Relaxed structures: MnNi3S4

In MnNi3S4, every Mn atom was replaced by Cr or Sn. Each began in the structure of MnNi3S4, and the atoms and the lattice relaxed within its symmetry.

MnNi3S4 (P-43m), relaxed in LDA (GPAW):
{"group": "P-43m", "cell": {"a": 5.009}, "sites": [["Mn", "1b", 0.5, 0.5, 0.5], ["Ni", "3c", 0, 0.5, 0.5], ["S", "4e", 0.2549, 0.2549, 0.2549]]}

MnNi3S4 (P-43m), relaxed in GAM (VASP):
{"group": "P-43m", "cell": {"a": 5.171}, "sites": [["Mn", "1b", 0.5, 0.5, 0.5], ["Ni", "3c", 0, 0.5, 0.5], ["S", "4e", 0.2616, 0.2616, 0.2616]]}

MnNi3S4 (P-43m), relaxed in LAK (VASP):
{"group": "P-43m", "cell": {"a": 5.205}, "sites": [["Mn", "1b", 0.5, 0.5, 0.5], ["Ni", "3c", 0, 0.5, 0.5], ["S", "4e", 0.2604, 0.2604, 0.2604]]}

MnNi3S4 (P-43m), relaxed in vdW-DF-C09 (SIESTA):
{"group": "P-43m", "cell": {"a": 5.068}, "sites": [["Mn", "1b", 0.5, 0.5, 0.5], ["Ni", "3c", 0, 0.5, 0.5], ["S", "4e", 0.2522, 0.2522, 0.2522]]}

SnNi3S4 (P-43m), relaxed in LDA (GPAW):
{"group": "P-43m", "cell": {"a": 5.009}, "sites": [["Ni", "3c", 0, 0.5, 0.5], ["S", "4e", 0.2129, 0.2129, 0.2129], ["Sn", "1b", 0.5, 0.5, 0.5]]}

SnNi3S4 (P-43m), relaxed in GAM (VASP):
{"group": "P-43m", "cell": {"a": 5.338}, "sites": [["Ni", "3c", 0, 0.5, 0.5], ["S", "4e", 0.2376, 0.2376, 0.2376], ["Sn", "1b", 0.5, 0.5, 0.5]]}

SnNi3S4 (P-43m), relaxed in LAK (VASP):
{"group": "P-43m", "cell": {"a": 5.314}, "sites": [["Ni", "3c", 0, 0.5, 0.5], ["S", "4e", 0.2321, 0.2321, 0.2321], ["Sn", "1b", 0.5, 0.5, 0.5]]}

SnNi3S4 (P-43m), relaxed in vdW-DF-C09 (SIESTA):
{"group": "P-43m", "cell": {"a": 5.096}, "sites": [["Ni", "3c", 0, 0.5, 0.5], ["S", "4e", 0.2118, 0.2118, 0.2118], ["Sn", "1b", 0.5, 0.5, 0.5]]}
